Relaxed structures: Mg2PbMnO6

In Mg2PbMnO6, one Pb atom in 4 was replaced by Sb, Ta or Bi. All runs used one cell of 40 atoms, in which the atoms and the lattice relaxed.

Sb substituting for Pb in Mg2PbMnO6 (R3), 1 in 4, spin-polarized, relaxed in r2SCAN:
{"group": "R3", "cell": {"a": 10.344, "c": 13.857}, "sites": [["Mg", "3a", 0, 0, 0.2149], ["Mg", "3a", 0, 0, 0.7182], ["Mg", "9b", 0.0002, 0.5015, 0.7181], ["Mg", "9b", 0.1682, 0.3369, 0.5444], ["Mn", "3a", 0, 0, 0.5118], ["Mn", "9b", 0.002, 0.5005, 0.5109], ["O", "9b", 0.0049, 0.361, 0.6027], ["O", "9b", 0.0093, 0.8624, 0.6043], ["O", "9b", 0.012, 0.1663, 0.446], ["O", "9b", 0.016, 0.6683, 0.4472], ["O", "9b", 0.0181, 0.8418, 0.9422], ["O", "9b", 0.153, 0.4858, 0.4445], ["O", "9b", 0.1571, 0.0114, 0.1071], ["O", "9b", 0.1703, 0.696, 0.9376], ["Pb", "9b", 0.1668, 0.3347, 0.334], ["Sb", "3a", 0, 0, 0.01]]}

Sb substituting for Pb in Mg2PbMnO6 (R3), 1 in 4, spin-polarized, relaxed in PBEsol:
{"group": "R3", "cell": {"a": 10.35, "c": 13.834}, "sites": [["Mg", "3a", 0, 0, 0.2153], ["Mg", "3a", 0, 0, 0.7183], ["Mg", "9b", 0.1665, 0.8323, 0.0522], ["Mg", "9b", 0.1678, 0.3362, 0.5434], ["Mn", "3a", 0, 0, 0.5119], ["Mn", "9b", 0.0018, 0.5004, 0.5114], ["O", "9b", 0.0014, 0.6821, 0.7822], ["O", "9b", 0.0026, 0.182, 0.7787], ["O", "9b", 0.0069, 0.3632, 0.602], ["O", "9b", 0.0113, 0.8649, 0.6044], ["O", "9b", 0.012, 0.1651, 0.4466], ["O", "9b", 0.0197, 0.8406, 0.9411], ["O", "9b", 0.1599, 0.0145, 0.1076], ["O", "9b", 0.1727, 0.6994, 0.9374], ["Pb", "9b", 0.1672, 0.3349, 0.3325], ["Sb", "3a", 0, 0, 0.0084]]}

Ta substituting for Pb in Mg2PbMnO6 (R3), 1 in 4, spin-polarized, relaxed in r2SCAN:
{"group": "R3", "cell": {"a": 10.335, "c": 13.87}, "sites": [["Mg", "3a", 0, 0, 0.2146], ["Mg", "3a", 0, 0, 0.7187], ["Mg", "9b", 0.0005, 0.5006, 0.7187], ["Mg", "9b", 0.1684, 0.8313, 0.544], ["Mn", "3a", 0, 0, 0.5121], ["Mn", "9b", 0, 0.499, 0.5107], ["O", "9b", 0.0057, 0.3615, 0.6035], ["O", "9b", 0.0096, 0.8624, 0.6045], ["O", "9b", 0.0123, 0.1664, 0.4463], ["O", "9b", 0.0149, 0.6676, 0.4467], ["O", "9b", 0.0183, 0.8462, 0.9411], ["O", "9b", 0.1525, 0.4852, 0.4445], ["O", "9b", 0.1574, 0.0124, 0.1075], ["O", "9b", 0.1706, 0.6962, 0.9379], ["Pb", "9b", 0.1668, 0.3347, 0.3341], ["Ta", "3a", 0, 0, 0.0087]]}

Ta substituting for Pb in Mg2PbMnO6 (R3), 1 in 4, spin-polarized, relaxed in PBEsol:
{"group": "R3", "cell": {"a": 10.336, "c": 13.85}, "sites": [["Mg", "3a", 0, 0, 0.2151], ["Mg", "3a", 0, 0, 0.7186], ["Mg", "9b", 0.1659, 0.334, 0.0532], ["Mg", "9b", 0.1681, 0.8316, 0.5426], ["Mn", "3a", 0, 0, 0.5126], ["Mn", "9b", 0.1655, 0.3342, 0.8442], ["O", "9b", 0.0029, 0.6813, 0.7825], ["O", "9b", 0.0031, 0.1828, 0.7788], ["O", "9b", 0.0085, 0.3645, 0.6026], ["O", "9b", 0.0119, 0.1652, 0.4471], ["O", "9b", 0.0129, 0.8656, 0.6048], ["O", "9b", 0.0203, 0.848, 0.9398], ["O", "9b", 0.1621, 0.019, 0.1075], ["O", "9b", 0.174, 0.701, 0.9378], ["Pb", "9b", 0.1674, 0.335, 0.3322], ["Ta", "3a", 0, 0, 0.0064]]}

Bi substituting for Pb in Mg2PbMnO6 (R3), 1 in 4, spin-polarized, relaxed in r2SCAN:
{"group": "R3", "cell": {"a": 10.377, "c": 13.914}, "sites": [["Bi", "3a", 0, 0, 0.9988], ["Mg", "3a", 0, 0, 0.2104], ["Mg", "3a", 0, 0, 0.7183], ["Mg", "9b", 0.0013, 0.5005, 0.209], ["Mg", "9b", 0.1676, 0.3353, 0.052], ["Mn", "3a", 0, 0, 0.512], ["Mn", "9b", 0.1662, 0.8327, 0.8453], ["O", "9b", 0.0001, 0.1799, 0.7801], ["O", "9b", 0.0005, 0.6803, 0.7787], ["O", "9b", 0.0069, 0.8622, 0.6043], ["O", "9b", 0.0087, 0.3632, 0.6055], ["O", "9b", 0.0139, 0.1665, 0.4465], ["O", "9b", 0.0222, 0.8221, 0.9368], ["O", "9b", 0.1683, 0.0128, 0.115], ["O", "9b", 0.1744, 0.6947, 0.938], ["Pb", "9b", 0.1664, 0.3335, 0.3331]]}

Bi substituting for Pb in Mg2PbMnO6 (R3), 1 in 4, spin-polarized, relaxed in PBEsol:
{"group": "R3", "cell": {"a": 10.385, "c": 13.9}, "sites": [["Bi", "3a", 0, 0, 0.9983], ["Mg", "3a", 0, 0, 0.2107], ["Mg", "3a", 0, 0, 0.7183], ["Mg", "9b", 0.001, 0.5006, 0.2089], ["Mg", "9b", 0.1676, 0.3354, 0.0521], ["Mn", "3a", 0, 0, 0.5116], ["Mn", "9b", 0.0001, 0.5008, 0.5115], ["O", "9b", 0.0012, 0.1809, 0.7805], ["O", "9b", 0.0019, 0.6816, 0.7789], ["O", "9b", 0.0079, 0.8636, 0.6042], ["O", "9b", 0.0101, 0.3649, 0.6057], ["O", "9b", 0.0138, 0.1654, 0.4469], ["O", "9b", 0.0232, 0.8221, 0.9365], ["O", "9b", 0.17, 0.0144, 0.116], ["O", "9b", 0.1752, 0.696, 0.938], ["Pb", "9b", 0.1662, 0.3335, 0.3319]]}
